Relaxed structures: MnPd3Cu4

In MnPd3Cu4, every Cu atom was replaced by Ni, Ag or Au. Each began in the structure of MnPd3Cu4, and the atoms and the lattice relaxed within its symmetry.

MnPd3Cu4 (Immm), spin-polarized, relaxed in PBEsol (VASP):
{"group": "Immm", "cell": {"a": 3.64, "b": 3.81, "c": 14.88}, "sites": [["Cu", "4i", 0, 0, 0.2515], ["Cu", "4j", 0, 0.5, 0.1307], ["Mn", "2a", 0, 0, 0], ["Pd", "2c", 0, 0, 0.5], ["Pd", "4j", 0, 0.5, 0.369]]}

MnPd3Ni4 (Immm), spin-polarized, relaxed in PBEsol (VASP):
{"group": "Immm", "cell": {"a": 3.621, "b": 3.71, "c": 14.765}, "sites": [["Mn", "2a", 0, 0, 0], ["Ni", "4i", 0, 0, 0.2519], ["Ni", "4j", 0, 0.5, 0.133], ["Pd", "2c", 0, 0, 0.5], ["Pd", "4j", 0, 0.5, 0.3684]]}

MnPd3Ag4 (Immm), spin-polarized, relaxed in PBEsol (VASP):
{"group": "Immm", "cell": {"a": 3.872, "b": 4.025, "c": 15.874}, "sites": [["Ag", "4i", 0, 0, 0.2502], ["Ag", "4j", 0, 0.5, 0.1228], ["Mn", "2a", 0, 0, 0], ["Pd", "2c", 0, 0, 0.5], ["Pd", "4j", 0, 0.5, 0.3803]]}

MnPd3Au4 (Immm), spin-polarized, relaxed in PBEsol (VASP):
{"group": "Immm", "cell": {"a": 3.935, "b": 4.001, "c": 15.902}, "sites": [["Au", "4i", 0, 0, 0.251], ["Au", "4j", 0, 0.5, 0.1198], ["Mn", "2a", 0, 0, 0], ["Pd", "2c", 0, 0, 0.5], ["Pd", "4j", 0, 0.5, 0.3798]]}

MnPd3Ni4 (Immm), held on the lattice of MnPd3Cu4, spin-polarized, relaxed in r2SCAN (VASP):
{"group": "Immm", "cell": {"a": 3.677, "b": 3.852, "c": 14.983}, "sites": [["Mn", "2a", 0, 0, 0], ["Ni", "4i", 0, 0, 0.2524], ["Ni", "4j", 0, 0.5, 0.1356], ["Pd", "2c", 0, 0, 0.5], ["Pd", "4j", 0, 0.5, 0.3671]]}

MnPd3Ni4 (Immm), held on the lattice of MnPd3Cu4, spin-polarized, relaxed in PBEsol (VASP):
{"group": "Immm", "cell": {"a": 3.64, "b": 3.81, "c": 14.88}, "sites": [["Mn", "2a", 0, 0, 0], ["Ni", "4i", 0, 0, 0.2524], ["Ni", "4j", 0, 0.5, 0.1337], ["Pd", "2c", 0, 0, 0.5], ["Pd", "4j", 0, 0.5, 0.3683]]}
